Crystal record: ZrPt2S2Se4 (Cm)

The starting structure is that of PtSe2 (P-3m1), with 1/3 of the Pt replaced by Zr and 1/3 of the Se replaced by S in one ordered arrangement.

Method
Structure relaxed by HSE06+D3 in the program VASP. Relaxed separately: r2SCAN+D3(BJ) (our DFT code) and the machine-learned potential PET-MAD-S 1.6+D3(BJ).

Computing times, on virtual CPUs of a shared AMD EPYC server
Method | k-points | One run
HSE06+D3 (VASP) | 3×2×3 | not given
r2SCAN+D3(BJ) (our DFT code) | 7×5×7 | 3.1 min on 1 CPU
r2SCAN+rVV10 (VASP) | 7×5×7 | not given
TASK (VASP) | 7×5×7 | not given
sX-LDA (VASP) | 4×3×4 | not given
PET-MAD-S 1.6+D3(BJ) | n/a | under 1 s on 1 CPU
One run is the wall time to compute the 9-atom cell from scratch, at fixed geometry with those k-points, plus any analysis of its bands, orbitals and charges, which differs between methods. Semilocal runs correct the energies, forces and stresses of HSE06+D3 (VASP) for a coarse k-mesh, and a single run's time leaves them out.

Spin-orbit coupling is left out of the properties listed below, though the crystal holds Pt. The formation energy's elemental references include the S8 molecule. HSE06+D3 (VASP): In tests on layered crystals, this functional mostly had a layer's own lattice within 1%, but put the layers 2 to 3% too far apart. The HSE06+D3 k-mesh is coarse, which can put its gap about 0.1 eV off.

Structure
{"space_group": "Cm (No. 8)", "abc_angstrom": [18.303, 3.664, 5.888], "angles": [90, 90.9, 90], "sites": [["S", "2a", 0.8898, 0, 0.2298], ["S", "2a", 0.2146, 0, 0.2494], ["Se", "2a", 0.452, 0, 0.7608], ["Se", "2a", 0.7749, 0, 0.7121], ["Se", "2a", 0.1133, 0, 0.7908], ["Se", "2a", 0.559, 0, 0.2359], ["Zr", "2a", 0.3234, 0, 0.0039], ["Pt", "2a", 0.0005, 0, 0.0092], ["Pt", "2a", 0.6725, 0, 0.0081]]}

Stability
At 0 K, rVV10 in our DFT code finds no imaginary vibration at the zone centre, though PET-MAD-S 1.6+D3(BJ) finds it unstable, with imaginary vibration in a supercell of 72 atoms (down to 46i cm⁻¹).

Properties
Method | Band gap (eV) | Formation energy (eV/atom) | Volume per atom (Å³) | Bulk modulus (GPa)
HSE06+D3 | 1.31 | n/a | 21.93 | n/a
r2SCAN+D3(BJ) | 0.78 | −0.842 | 21.86 | n/a
PET-MAD-S 1.6+D3(BJ) | n/a | −0.863 | 21.62 | 36

In HSE06+D3 the gap is indirect; the valence edge is mainly Se p and S p. rVV10 in our DFT code disagrees on the band gap, giving 0.38 eV.